Relaxed structures: NbW3S7Te

In NbW3S7Te, one S atom in 21 (site 4 of 7) was replaced by N or P. All runs used one cell of 36 atoms, in which the atoms and the lattice relaxed.

NbW3S7Te (P3m1), relaxed in HSE06+D3(BJ):
{"group": "P3m1", "cell": {"a": 3.196, "c": 24.11}, "sites": [["Nb", "1c", "2/3", "1/3", 0.6213], ["S", "1b", "1/3", "2/3", 0.0679], ["S", "1b", "1/3", "2/3", 0.1952], ["S", "1b", "1/3", "2/3", 0.5559], ["S", "1b", "1/3", "2/3", 0.6866], ["S", "1c", "2/3", "1/3", 0.3134], ["S", "1c", "2/3", "1/3", 0.4407], ["S", "1c", "2/3", "1/3", 0.8018], ["Te", "1c", "2/3", "1/3", 0.9445], ["W", "1b", "1/3", "2/3", 0.377], ["W", "1b", "1/3", "2/3", 0.8641], ["W", "1c", "2/3", "1/3", 0.1315]]}

N substituting for S (site 4 of 7) in NbW3S7Te (P3m1), 1 in 21, relaxed in r2SCAN+D3(BJ):
{"group": "P31m", "cell": {"a": 5.612, "c": 24.969}, "sites": [["N", "1a", 0, 0, 0.175], ["Nb", "3c", 0, 0.6667, 0.6215], ["S", "1a", 0, 0, 0.0677], ["S", "1a", 0, 0, 0.5581], ["S", "1a", 0, 0, 0.6848], ["S", "2b", "1/3", "2/3", 0.0758], ["S", "2b", "1/3", "2/3", 0.196], ["S", "2b", "1/3", "2/3", 0.5581], ["S", "2b", "1/3", "2/3", 0.6848], ["S", "3c", 0, 0.6665, 0.4378], ["S", "3c", 0, 0.667, 0.8038], ["S", "3c", 0, 0.6672, 0.3149], ["Te", "3c", 0, 0.6659, 0.9418], ["W", "1a", 0, 0, 0.3765], ["W", "1a", 0, 0, 0.8639], ["W", "2b", "1/3", "2/3", 0.3764], ["W", "2b", "1/3", "2/3", 0.8636], ["W", "3c", 0, 0.6864, 0.1352]]}

N substituting for S (site 4 of 7) in NbW3S7Te (P3m1), 1 in 21, relaxed in rVV10:
{"group": "P31m", "cell": {"a": 5.695, "c": 25.156}, "sites": [["N", "1a", 0, 0, 0.8245], ["Nb", "3c", 0, "1/3", 0.3789], ["S", "1a", 0, 0, 0.3152], ["S", "1a", 0, 0, 0.4426], ["S", "1a", 0, 0, 0.9324], ["S", "2b", "1/3", "2/3", 0.3152], ["S", "2b", "1/3", "2/3", 0.4426], ["S", "2b", "1/3", "2/3", 0.8029], ["S", "2b", "1/3", "2/3", 0.9241], ["S", "3c", 0, 0.3327, 0.6859], ["S", "3c", 0, 0.333, 0.1967], ["S", "3c", 0, 0.3335, 0.562], ["Te", "3c", 0, 0.3342, 0.0573], ["W", "1a", 0, 0, 0.1361], ["W", "1a", 0, 0, 0.6238], ["W", "2b", "1/3", "2/3", 0.1364], ["W", "2b", "1/3", "2/3", 0.624], ["W", "3c", 0, 0.3137, 0.8642]]}

N substituting for S (site 4 of 7) in NbW3S7Te (P3m1), 1 in 21, relaxed in HSE06+D3(BJ):
{"group": "P31m", "cell": {"a": 5.521, "c": 24.012}, "sites": [["N", "1a", 0, 0, 0.8237], ["Nb", "3c", 0, 0.3333, 0.3783], ["S", "1a", 0, 0, 0.3126], ["S", "1a", 0, 0, 0.4441], ["S", "1a", 0, 0, 0.9351], ["S", "2b", "1/3", "2/3", 0.3125], ["S", "2b", "1/3", "2/3", 0.444], ["S", "2b", "1/3", "2/3", 0.8025], ["S", "2b", "1/3", "2/3", 0.9276], ["S", "3c", 0, 0.3324, 0.6881], ["S", "3c", 0, 0.3328, 0.1978], ["S", "3c", 0, 0.3335, 0.5601], ["Te", "3c", 0, 0.3345, 0.0544], ["W", "1a", 0, 0, 0.1352], ["W", "1a", 0, 0, 0.6239], ["W", "2b", "1/3", "2/3", 0.1356], ["W", "2b", "1/3", "2/3", 0.6241], ["W", "3c", 0, 0.3147, 0.8656]]}

P substituting for S (site 4 of 7) in NbW3S7Te (P3m1), 1 in 21, relaxed in r2SCAN+D3(BJ):
{"group": "P31m", "cell": {"a": 5.644, "c": 24.859}, "sites": [["Nb", "3c", 0, 0.3333, 0.3787], ["P", "1a", 0, 0, 0.8049], ["S", "1a", 0, 0, 0.3153], ["S", "1a", 0, 0, 0.4421], ["S", "1a", 0, 0, 0.9286], ["S", "2b", "1/3", "2/3", 0.3153], ["S", "2b", "1/3", "2/3", 0.442], ["S", "2b", "1/3", "2/3", 0.8061], ["S", "2b", "1/3", "2/3", 0.9282], ["S", "3c", 0, 0.3323, 0.6861], ["S", "3c", 0, 0.3333, 0.1957], ["S", "3c", 0, 0.3337, 0.5631], ["Te", "3c", 0, 0.3334, 0.0578], ["W", "1a", 0, 0, 0.1359], ["W", "1a", 0, 0, 0.6244], ["W", "2b", "1/3", "2/3", 0.1359], ["W", "2b", "1/3", "2/3", 0.6247], ["W", "3c", 0, 0.3316, 0.8668]]}

P substituting for S (site 4 of 7) in NbW3S7Te (P3m1), 1 in 21, relaxed in rVV10:
{"group": "P31m", "cell": {"a": 5.727, "c": 25.077}, "sites": [["Nb", "3c", 0, 0.6667, 0.6211], ["P", "1a", 0, 0, 0.1957], ["S", "1a", 0, 0, 0.071], ["S", "1a", 0, 0, 0.5574], ["S", "1a", 0, 0, 0.6847], ["S", "2b", "1/3", "2/3", 0.0715], ["S", "2b", "1/3", "2/3", 0.1944], ["S", "2b", "1/3", "2/3", 0.5574], ["S", "2b", "1/3", "2/3", 0.6847], ["S", "3c", 0, 0.6663, 0.4377], ["S", "3c", 0, 0.6667, 0.8035], ["S", "3c", 0, 0.6677, 0.3139], ["Te", "3c", 0, 0.6666, 0.9427], ["W", "1a", 0, 0, 0.3759], ["W", "1a", 0, 0, 0.8638], ["W", "2b", "1/3", "2/3", 0.3757], ["W", "2b", "1/3", "2/3", 0.8637], ["W", "3c", 0, 0.6688, 0.1333]]}

P substituting for S (site 4 of 7) in NbW3S7Te (P3m1), 1 in 21, relaxed in HSE06+D3(BJ):
{"group": "P31m", "cell": {"a": 5.547, "c": 23.923}, "sites": [["Nb", "3c", 0, 0.3333, 0.3785], ["P", "1a", 0, 0, 0.8026], ["S", "1a", 0, 0, 0.3128], ["S", "1a", 0, 0, 0.4443], ["S", "1a", 0, 0, 0.9315], ["S", "2b", "1/3", "2/3", 0.3128], ["S", "2b", "1/3", "2/3", 0.4443], ["S", "2b", "1/3", "2/3", 0.8041], ["S", "2b", "1/3", "2/3", 0.9313], ["S", "3c", 0, 0.3316, 0.6891], ["S", "3c", 0, 0.3333, 0.1975], ["S", "3c", 0, 0.334, 0.5611], ["Te", "3c", 0, 0.3334, 0.0541], ["W", "1a", 0, 0, 0.1352], ["W", "1a", 0, 0, 0.6248], ["W", "2b", "1/3", "2/3", 0.1352], ["W", "2b", "1/3", "2/3", 0.6252], ["W", "3c", 0, 0.3321, 0.8674]]}
